Crystal record: Na2GeI4 (I4/mmm)

Na2GeI4 was built from Cs2GeI4 (I4/mmm) by replacing Cs by Na.

How was it computed?
VASP relaxed the cell in PBEsol, with PBE PAW potentials (Na_pv, Ge_d, I), a 500 eV cutoff, Gaussian smearing of 0.02 eV. That geometry also served for G0W0@HSE06 (VASP). A copy was also relaxed with the machine-learned potential PET-OMAD-S.

Computing times, on virtual CPUs of a shared Intel Xeon server
Method | k-points | One run
PBEsol (VASP) | 5×5×5 | 1.9 min on 1 CPU
r2SCAN (VASP) | 5×5×5 | 3.7 min on 1 CPU
HLE17 (VASP) | 5×5×5 | 5.6 min on 1 CPU
HSE06 (VASP) | 3×3×3 | 78 s on 12 CPUs
G0W0@HSE06 (VASP) | 2×2×2 | 11 min on 16 CPUs
evGW0@r2SCAN (VASP) | 2×2×2 | 8.6 min on 12 CPUs
PET-OMAD-S | n/a | under 1 s on 1 CPU
One run is the wall time to compute the 7-atom cell from scratch, at fixed geometry with those k-points, plus any analysis of its bands, orbitals and charges, which differs between methods.

A machine-learned potential finds that this structure, once disturbed, distorts and gains at least 91 meV per atom. The G0W0@HSE06 gap is rough, as its basis and k-mesh aren't fully converged. Spin-orbit coupling is left out of the properties listed below, though the crystal holds I. The formation energy's elemental references include the I2 molecule.

Where are the atoms?
The crystal is tetragonal (I4/mmm). Its primitive cell in extended XYZ format, in Å:
7
Lattice="0 -5.7275 0 -5.7275 0 0 2.8637 -2.8637 -8.1115" pbc="T T T"
Ge 0 0 0
I 0 -2.864 0
I -2.864 0 0
I -2.864 -2.864 -5.192
I 0 -5.727 -2.919
Na -2.864 -2.864 -2.158
Na 0 -5.727 -5.953

What does the calculation predict?
Method | Band gap (eV) | Formation energy (eV/atom) | Volume per atom (Å³) | Highest TO phonon at Γ (cm⁻¹)
PBEsol | 0.76 | −0.906 | 38.01 | 149
G0W0@HSE06 | 1.55 | n/a | n/a | n/a
PET-OMAD-S | n/a | −0.869 | 38.25 | 148

In PBEsol the gap is direct; the valence edge is mainly I p and Ge s; the conduction edge is mainly Ge p. The self-consistent evGW0@r2SCAN in the program VASP gives a band gap of 1.45 eV.

What is known of its stability?
At 0 K, PBEsol finds it unstable, with imaginary vibration at the zone centre (down to 61i cm⁻¹).